Relaxed structures: Sn5Ge7

One point defect at a time was put into Sn5Ge7: Ge vacancy (site 2 of 7); Ge vacancy (site 7 of 7); Cu interstitial. The perfect cell has 36 atoms. Its lattice was held, and the atoms relaxed.

A neutral Ge vacancy (site 2 of 7) in Sn5Ge7 (P3m1), 36-atom cell, spin-polarized, relaxed in r2SCAN:
{"group": "P31m", "cell": {"a": 7.388, "c": 21.221}, "sites": [["Ge", "1a", 0, 0, 0.9983], ["Ge", "2b", "1/3", "2/3", 0.1859], ["Ge", "2b", "1/3", "2/3", 0.9994], ["Ge", "3c", 0, 0.2868, 0.3442], ["Ge", "3c", 0, 0.325, 0.4611], ["Ge", "3c", 0, 0.3316, 0.0337], ["Ge", "3c", 0, 0.3349, 0.827], ["Ge", "3c", 0, 0.3454, 0.1527], ["Sn", "1a", 0, 0, 0.2026], ["Sn", "1a", 0, 0, 0.5138], ["Sn", "1a", 0, 0, 0.6473], ["Sn", "1a", 0, 0, 0.8707], ["Sn", "2b", "1/3", "2/3", 0.3111], ["Sn", "2b", "1/3", "2/3", 0.5049], ["Sn", "2b", "1/3", "2/3", 0.6406], ["Sn", "2b", "1/3", "2/3", 0.872], ["Sn", "3c", 0, 0.3389, 0.7015]]}

A neutral Ge vacancy (site 2 of 7) in Sn5Ge7 (P3m1), 36-atom cell, spin-polarized, relaxed in PBEsol:
{"group": "P31m", "cell": {"a": 7.342, "c": 21.28}, "sites": [["Ge", "1a", 0, 0, 0.9987], ["Ge", "2b", "1/3", "2/3", 0.0008], ["Ge", "2b", "1/3", "2/3", 0.1873], ["Ge", "3c", 0, 0.2692, 0.3415], ["Ge", "3c", 0, 0.3209, 0.4586], ["Ge", "3c", 0, 0.3309, 0.0349], ["Ge", "3c", 0, 0.3358, 0.8271], ["Ge", "3c", 0, 0.3437, 0.154], ["Sn", "1a", 0, 0, 0.206], ["Sn", "1a", 0, 0, 0.5154], ["Sn", "1a", 0, 0, 0.6486], ["Sn", "1a", 0, 0, 0.8708], ["Sn", "2b", "1/3", "2/3", 0.3128], ["Sn", "2b", "1/3", "2/3", 0.5023], ["Sn", "2b", "1/3", "2/3", 0.6382], ["Sn", "2b", "1/3", "2/3", 0.8732], ["Sn", "3c", 0, 0.3425, 0.7015]]}

A neutral Ge vacancy (site 7 of 7) in Sn5Ge7 (P3m1), 36-atom cell, relaxed in r2SCAN:
{"group": "P31m", "cell": {"a": 7.388, "c": 21.221}, "sites": [["Ge", "1a", 0, 0, 0.1721], ["Ge", "2b", "1/3", "2/3", 0.1713], ["Ge", "2b", "1/3", "2/3", 0.9833], ["Ge", "3c", 0, 0.2728, 0.8312], ["Ge", "3c", 0, 0.3321, 0.1365], ["Ge", "3c", 0, 0.335, 0.345], ["Ge", "3c", 0, 0.3371, 0.4623], ["Ge", "3c", 0, 0.347, 0.0176], ["Sn", "1a", 0, 0, 0.2996], ["Sn", "1a", 0, 0, 0.5037], ["Sn", "1a", 0, 0, 0.637], ["Sn", "1a", 0, 0, 0.969], ["Sn", "2b", "1/3", "2/3", 0.2985], ["Sn", "2b", "1/3", "2/3", 0.51], ["Sn", "2b", "1/3", "2/3", 0.6462], ["Sn", "2b", "1/3", "2/3", 0.8571], ["Sn", "3c", 0, 0.3225, 0.7053]]}

A neutral Ge vacancy (site 7 of 7) in Sn5Ge7 (P3m1), 36-atom cell, relaxed in PBEsol:
{"group": "P31m", "cell": {"a": 7.342, "c": 21.28}, "sites": [["Ge", "1a", 0, 0, 0.1713], ["Ge", "2b", "1/3", "2/3", 0.17], ["Ge", "2b", "1/3", "2/3", 0.9811], ["Ge", "3c", 0, 0.2505, 0.8343], ["Ge", "3c", 0, 0.332, 0.1353], ["Ge", "3c", 0, 0.3355, 0.3449], ["Ge", "3c", 0, 0.3387, 0.4623], ["Ge", "3c", 0, 0.3469, 0.0162], ["Sn", "1a", 0, 0, 0.299], ["Sn", "1a", 0, 0, 0.5032], ["Sn", "1a", 0, 0, 0.6365], ["Sn", "1a", 0, 0, 0.9683], ["Sn", "2b", "1/3", "2/3", 0.2973], ["Sn", "2b", "1/3", "2/3", 0.5116], ["Sn", "2b", "1/3", "2/3", 0.6481], ["Sn", "2b", "1/3", "2/3", 0.8541], ["Sn", "3c", 0, 0.3195, 0.7086]]}

A neutral Cu interstitial in Sn5Ge7 (P3m1), 36-atom cell, relaxed in r2SCAN:
{"group": "P3", "cell": {"a": 7.388, "c": 21.221}, "sites": [["Cu", "1a", 0, 0, 0.6665], ["Ge", "3d", 0, 0.6665, 0.0255], ["Ge", "3d", 0.0008, 0.6674, 0.3445], ["Ge", "3d", 0.3333, 0.3333, 0.1426], ["Ge", "3d", 0.3334, 0.0001, 0.1763], ["Ge", "3d", 0.3336, 0.0008, 0.992], ["Ge", "3d", 0.3336, 0.3323, 0.8233], ["Ge", "3d", 0.3354, 0.3331, 0.4606], ["Sn", "3d", 0.0014, 0.3334, 0.5035], ["Sn", "3d", 0.0029, 0.3355, 0.8665], ["Sn", "3d", 0.0824, 0.6939, 0.7011], ["Sn", "3d", 0.3339, 0.0004, 0.3015], ["Sn", "3d", 0.389, 0.0833, 0.6349]]}

A neutral Cu interstitial in Sn5Ge7 (P3m1), 36-atom cell, relaxed in PBEsol:
{"group": "P3", "cell": {"a": 7.342, "c": 21.28}, "sites": [["Cu", "1a", 0, 0, 0.6653], ["Ge", "3d", 0, 0.668, 0.0255], ["Ge", "3d", 0.0012, 0.6672, 0.3448], ["Ge", "3d", 0.3321, 0.332, 0.1422], ["Ge", "3d", 0.3328, 0.3302, 0.8233], ["Ge", "3d", 0.3336, 0.0001, 0.1755], ["Ge", "3d", 0.3342, 0.0009, 0.9923], ["Ge", "3d", 0.3374, 0.3348, 0.4603], ["Sn", "3d", 0.0019, 0.331, 0.5046], ["Sn", "3d", 0.0042, 0.3373, 0.8671], ["Sn", "3d", 0.0923, 0.6995, 0.702], ["Sn", "3d", 0.3334, 0.0005, 0.3001], ["Sn", "3d", 0.3939, 0.0933, 0.6349]]}
